Relaxed structures: SnAs

In SnAs, every Sn atom was replaced by Sc or Y. Each began in the structure of SnAs, and the atoms and the lattice relaxed within its symmetry.

SnAs (Fm-3m), relaxed in LDA (ABINIT):
{"group": "Fm-3m", "cell": {"a": 5.67}, "sites": [["As", "4a", 0, 0, 0], ["Sn", "4b", 0, 0, 0.5]]}

SnAs (Fm-3m), relaxed in PBE (SIESTA):
{"group": "Fm-3m", "cell": {"a": 5.836}, "sites": [["As", "4a", 0, 0, 0], ["Sn", "4b", 0, 0, 0.5]]}
